Relaxed structures: Sc2GeSiO7

The amount of N in Sc2GeSiO7 was varied, by putting it in place of one O atom (site 3 of 5) in cells of 33, 22 and 11 atoms. In each cell the atoms and the lattice relaxed.

Sc2GeSiO7 (Cm), relaxed in r2SCAN (VASP):
{"group": "Cm", "cell": {"a": 6.535, "b": 8.624, "c": 4.816, "beta": 102.59}, "sites": [["Ge", "2a", 0.2355, 0, 0.4048], ["O", "2a", 0.091, 0.5, 0.2948], ["O", "2a", 0.3963, 0, 0.7453], ["O", "2a", 0.4876, 0.5, 0.4802], ["O", "4b", 0.2415, 0.1691, 0.2064], ["O", "4b", 0.2665, 0.3444, 0.7857], ["Sc", "4b", 0.0002, 0.309, 0.9998], ["Si", "2a", 0.2732, 0.5, 0.5912]]}

N substituting for O (site 3 of 5) in Sc2GeSiO7 (Cm), 4.76% N, spin-polarized, relaxed in r2SCAN (VASP):
33
Lattice="-5.5456 0 -4.5866 -4.3079 4.3207 4.7947 4.3079 4.3207 -4.7947" pbc="T T T"
Ge -0.093 4.321 -7.538
N -1.802 4.321 -7.057
Si -3.391 4.321 -6.51
O 0.618 4.321 -5.934
O -3.625 2.977 -5.601
O -3.625 5.665 -5.601
Sc -2.255 1.648 -4.671
Sc -2.255 6.993 -4.671
Sc -5.548 2.671 -4.571
Sc -5.548 5.97 -4.571
O -4.132 1.456 -3.68
O -0.885 2.877 -3.729
O -0.885 5.764 -3.729
O -4.132 7.185 -3.68
O 1.363 4.321 -3.363
O -5.245 4.321 -3.208
Ge -1.159 4.321 -2.778
O -2.841 4.321 -2.37
Si -4.355 4.321 -1.824
O -0.407 4.321 -1.205
O -6.961 4.321 -1.072
O -1.317 1.342 -0.973
O -1.317 7.3 -0.973
O -4.589 2.979 -0.908
O -4.589 5.663 -0.908
Sc -3.284 1.647 0.058
Sc -3.284 6.995 0.058
O -1.927 2.873 0.998
O -1.927 5.768 0.998
O -6.245 4.321 1.507
Ge -2.176 4.321 1.944
O -3.85 4.321 2.396
Si -5.375 4.321 2.904

N substituting for O (site 3 of 5) in Sc2GeSiO7 (Cm), 4.76% N, spin-polarized, relaxed in PBEsol (Quantum ESPRESSO):
33
Lattice="-5.5 0 -4.5897 -4.2743 4.3089 4.8001 4.2743 4.3089 -4.8001" pbc="T T T"
Ge -0.078 4.309 -7.548
N -1.785 4.309 -7.062
Si -3.37 4.309 -6.505
O 0.628 4.309 -5.932
O -3.599 2.956 -5.593
O -3.599 5.661 -5.593
Sc -2.238 1.646 -4.674
Sc -2.238 6.972 -4.674
Sc -5.506 2.659 -4.576
Sc -5.506 5.959 -4.576
O -4.097 1.466 -3.687
O -0.87 2.857 -3.737
O -0.87 5.761 -3.737
O -4.097 7.152 -3.687
O 1.34 4.309 -3.369
O -5.242 4.309 -3.207
Ge -1.135 4.309 -2.786
O -2.828 4.309 -2.402
Si -4.335 4.309 -1.819
O -0.39 4.309 -1.201
O -6.889 4.309 -1.059
O -1.307 1.349 -0.969
O -1.307 7.269 -0.969
O -4.551 2.96 -0.899
O -4.551 5.658 -0.899
Sc -3.259 1.643 0.059
Sc -3.259 6.974 0.059
O -1.908 2.85 0.992
O -1.908 5.768 0.992
O -6.219 4.309 1.507
Ge -2.127 4.309 1.939
O -3.813 4.309 2.385
Si -5.337 4.309 2.909

N substituting for O (site 3 of 5) in Sc2GeSiO7 (Cm), 7.14% N, spin-polarized, relaxed in r2SCAN (VASP):
22
Lattice="-6.5853 0 0.1633 2.2486 -4.3254 4.6483 2.2486 4.3254 4.6483" pbc="T T T"
O -2.942 0 1.431
Ge -5.466 0 2.01
N -0.58 0 2.342
Si -2.173 0 2.882
O -4.727 0 3.601
O 0.95 -2.986 3.686
O 0.95 2.986 3.686
O -2.414 -1.346 3.787
O -2.414 1.346 3.787
Sc -1.042 -2.676 4.704
Sc 2.249 -1.648 4.666
Sc 2.249 1.648 4.666
Sc -1.042 2.676 4.704
O 0.311 -1.442 5.64
O 0.311 1.442 5.64
O -2.919 -2.878 5.714
O -2.919 2.878 5.714
O 2.556 0 6.028
Ge 0.048 0 6.592
O -1.626 0 7.043
Si 3.442 0 7.416
O 0.814 0 8.158

N substituting for O (site 3 of 5) in Sc2GeSiO7 (Cm), 7.14% N, spin-polarized, relaxed in PBEsol (Quantum ESPRESSO):
22
Lattice="-6.5329 0 0.1676 2.2278 -4.3138 4.6504 2.2278 4.3138 4.6504" pbc="T T T"
O -2.926 0 1.427
Ge -5.424 0 2.012
N -0.582 0 2.354
Si -2.172 0 2.899
O -4.668 0 3.607
O 0.942 -2.968 3.694
O 0.942 2.968 3.694
O -2.404 -1.356 3.805
O -2.404 1.356 3.805
Sc -1.038 -2.668 4.707
Sc 2.226 -1.648 4.668
Sc 2.226 1.648 4.668
Sc -1.038 2.668 4.707
O 0.312 -1.453 5.636
O 0.312 1.453 5.636
O -2.896 -2.861 5.716
O -2.896 2.861 5.716
O 2.5 0 6.032
Ge 0.071 0 6.587
O -1.617 0 7.019
Si 3.404 0 7.421
O 0.813 0 8.174

N substituting for O (site 3 of 5) in Sc2GeSiO7 (Cm), 14.3% N, spin-polarized, relaxed in r2SCAN (VASP) (doubtful):
11
Lattice="-1.1055 0 4.7483 3.3077 -4.3471 -0.1202 3.3077 4.3471 -0.1202" pbc="T T T"
O 1.394 -1.436 0.861
O 1.394 1.436 0.861
O 3.647 0 1.238
Ge 1.071 0 1.814
N 6.003 0 2.123
Si 4.417 0 2.69
O 1.84 0 3.394
O 4.167 -1.342 3.598
O 4.167 1.342 3.598
Sc 2.203 -1.651 4.622
Sc 2.203 1.651 4.622

N substituting for O (site 3 of 5) in Sc2GeSiO7 (Cm), 14.3% N, spin-polarized, relaxed in PBEsol (Quantum ESPRESSO):
11
Lattice="-1.1042 0 4.7542 3.2803 -4.3358 -0.1258 3.2803 4.3358 -0.1258" pbc="T T T"
O 1.387 -1.44 0.851
O 1.387 1.44 0.851
O 3.608 0 1.224
Ge 1.059 0 1.807
N 5.946 0 2.12
Si 4.364 0 2.696
O 1.842 0 3.392
O 4.12 -1.351 3.605
O 4.12 1.351 3.605
Sc 2.177 -1.649 4.621
Sc 2.177 1.649 4.621
